Relaxed structures: InAlAsSb

One point defect at a time was put into InAlAsSb: Sb-on-Al antisite; As vacancy. The perfect cell has 32 atoms. Its lattice was held, and the atoms relaxed.

A neutral Sb-on-Al antisite in InAlAsSb (P-4m2), 32-atom cell, spin-polarized, relaxed in r2SCAN:
32
Lattice="0 8.6578 0 -8.6578 0 0 4.3289 4.3289 12.2741" pbc="T T T"
Sb -6.505 2.164 0.002
Sb -2.153 2.164 0.002
Sb -6.629 6.493 0.135
Sb -2.029 6.493 0.135
Al -6.513 4.279 1.594
Al -2.144 4.279 1.594
Al -6.513 8.708 1.594
Al -2.144 8.708 1.594
As -4.329 4.29 2.83
As -4.329 8.696 2.83
As 0 4.3 2.901
As 0 8.687 2.901
In -4.329 6.493 4.283
In -4.329 2.164 4.434
In 0 6.493 4.399
In 0 2.164 4.472
Sb -6.443 6.493 6.054
Sb -2.214 6.493 6.054
Sb -2.173 10.822 6.19
Sb 2.173 10.822 6.19
In -2.206 4.387 7.846
In 2.206 4.387 7.846
In -2.206 8.6 7.846
In 2.206 8.6 7.846
As 0 4.594 9.275
As 0 8.392 9.275
As -4.329 4.342 9.437
As -4.329 8.645 9.437
Al -4.329 6.493 10.733
Al -4.329 10.822 10.697
Sb 0 10.822 10.65
Al 0 6.493 10.765

A neutral Sb-on-Al antisite in InAlAsSb (P-4m2), 32-atom cell, spin-polarized, relaxed in PBEsol:
32
Lattice="0 8.6357 0 -8.6357 0 0 4.3178 4.3178 12.2075" pbc="T T T"
Sb -6.492 2.159 0.002
Sb -2.144 2.159 0.002
Sb -6.622 6.477 0.131
Sb -2.014 6.477 0.131
Al -6.496 4.267 1.59
Al -2.14 4.267 1.59
Al -6.496 8.686 1.59
Al -2.14 8.686 1.59
As -4.318 4.283 2.818
As -4.318 8.67 2.818
As 0 4.293 2.886
As 0 8.66 2.886
In -4.318 6.477 4.269
In -4.318 2.159 4.404
In 0 2.159 4.441
In 0 6.477 4.375
Sb -6.433 6.477 6.027
Sb -2.203 6.477 6.027
Sb -2.168 10.795 6.146
Sb 2.168 10.795 6.146
In -2.202 4.368 7.8
In 2.202 4.368 7.8
In -2.202 8.585 7.8
In 2.202 8.585 7.8
As 0 4.559 9.23
As 0 8.394 9.23
As -4.318 4.332 9.379
As -4.318 8.621 9.379
Al -4.318 10.795 10.621
Sb 0 10.795 10.609
Al -4.318 6.477 10.67
Al 0 6.477 10.717

A neutral As vacancy in InAlAsSb (P-4m2), 32-atom cell, relaxed in r2SCAN:
31
Lattice="0 8.6578 0 -8.6578 0 0 4.3289 4.3289 12.2741" pbc="T T T"
Sb -6.615 2.152 0.001
Sb -2.068 6.517 0.001
Al -6.474 8.599 1.477
Al -2.21 8.728 1.477
Al -6.461 4.313 1.56
Al -2.223 4.356 1.56
As -0.013 4.334 2.836
As -4.342 8.663 2.829
As -0.013 8.663 2.778
As -4.342 4.334 2.977
In 0.003 2.158 4.41
In -0.029 6.51 4.41
In -4.23 2.082 4.501
In -4.454 6.586 4.501
Sb -6.473 2.293 6.153
Sb -2.211 6.375 6.153
Sb 2.032 6.966 6.304
Sb -2.058 10.361 6.304
In -2.225 4.093 7.77
In 2.199 4.575 7.77
In -1.788 8.162 8.382
In 1.762 9.164 8.382
As -0.013 4.334 9.264
As -4.342 4.334 9.411
As -4.342 8.663 9.367
Al -0.284 6.446 10.528
Al 0.258 10.88 10.528
Al -4.446 6.542 10.701
Al -4.237 10.785 10.701
Sb 1.947 6.582 12.138
Sb -1.973 10.744 12.138

A neutral As vacancy in InAlAsSb (P-4m2), 32-atom cell, relaxed in PBEsol:
31
Lattice="0 8.6357 0 -8.6357 0 0 4.3178 4.3178 12.2075" pbc="T T T"
Al -6.456 8.569 1.455
Al -2.205 8.713 1.455
Al -6.443 4.298 1.561
Al -2.219 4.348 1.561
As -0.013 4.323 2.834
As -4.331 8.641 2.81
As -0.013 8.641 2.753
As -4.331 4.323 2.986
In -0.003 2.144 4.387
In -0.023 6.503 4.387
In -4.222 2.068 4.486
In -4.44 6.578 4.486
Sb -6.464 2.251 6.132
Sb -2.197 6.395 6.132
Sb 2.025 6.977 6.286
Sb -2.05 10.305 6.286
In -2.216 4.087 7.716
In 2.19 4.559 7.716
In -1.741 8.146 8.387
In 1.715 9.136 8.387
As -0.013 4.323 9.209
As -4.331 4.323 9.35
As -4.331 8.641 9.27
Al -0.279 6.459 10.448
Al 0.253 10.823 10.448
Al -4.434 6.536 10.629
Al -4.227 10.746 10.629
Sb 1.938 6.579 12.06
Sb -1.964 10.704 12.06
Sb -2.278 6.465 12.201
Sb 2.252 10.817 12.201
